Computed properties of BaMg3O4 (Cmmm)

BaMg3O4 was derived from CaMg3O4 (Cmmm) by replacing Ca by Ba.

Method
r2SCAN: meta-GGA DFT (VASP), gave the structure
HSE06: hybrid DFT (Quantum ESPRESSO), at the r2SCAN geometry
PBEsol: plane-wave DFT (VASP), relaxed for itself

Computing times, on virtual CPUs of a shared Intel Xeon server
Method | k-points | One run
r2SCAN (VASP) | 5×5×8 | not given
PBEsol (VASP) | 5×5×8 | not given
mBJ (VASP) | 5×5×8 | not given
HSE06 (Quantum ESPRESSO) | 3×3×5 | 5.2 min on 16 CPUs
DD-r2SCANH (VASP) | 3×3×5 | not given
HSE06+BSE (VASP) | 6×6×10 | not given
One run is the wall time to compute the 8-atom cell from scratch, at fixed geometry with those k-points, plus any analysis of its bands, orbitals and charges, which differs between methods. One run of DD-r2SCANH (VASP) leaves out the run for its permittivity. The time of a method with +BSE in its name includes its semilocal bands and screening, but not the run whose gap it borrows.

A machine-learned potential finds that this structure, once disturbed, distorts and gains at least 133 meV per atom. The HSE06 k-mesh misses a band edge, which was reached by a step of 0.24 eV along the r2SCAN bands.

Structure
{"space_group": "Cmmm (No. 65)", "abc_angstrom": [6.611, 9.272, 3.219], "angles": [90, 90, 90], "sites": [["O", "4h", 0.292, 0, 0.5], ["O", "4i", 0, 0.2692, 0], ["Mg", "2b", 0, 0.5, 0], ["Mg", "4f", 0.25, 0.25, 0.5], ["Ba", "2a", 0, 0, 0]]}

Ba has 6 O at 2.50 to 2.51 Å; Mg has 6 O at 2.12 to 2.33 Å.

Properties
Property | r2SCAN | HSE06 | PBEsol
Band gap (eV) | 2.87 | 3.63 | 2.09
Formation energy (eV/atom) | −2.549 | n/a | −2.412
Volume per atom (Å³) | 12.33 | n/a | 12.28
Harmonic-mean electron mass (m_e) | 0.319 | n/a | 0.288
Harmonic-mean hole mass (m_e) | 1.06 | n/a | 1.04
Long-wavelength refractive index | n/a | n/a | 2.00

In r2SCAN the gap is indirect; the valence edge is mainly O p; the conduction edge is mainly Mg s and O s. The hybrid DD-r2SCANH in the program VASP disagrees on the band gap, giving 4.87 eV. Excitons were added by the Bethe-Salpeter equation (HSE06+BSE, in VASP), on r2SCAN bands moved rigidly to the gap of HSE06. The equation's k-mesh and limited bands can put its refractive index 5% off, or 10% near the absorption edge. HSE06's gap is often 1 to 3 eV too narrow in a wide-gap crystal, and about 1 eV in a thin film, which puts the excitons too low by as much, and an index up to 15% too high. In HSE06+BSE, the mean refractive index at 589 nm is 2.00.

Stability
At 0 K, PBEsol finds it unstable, with imaginary vibration at the zone centre (down to 118i cm⁻¹).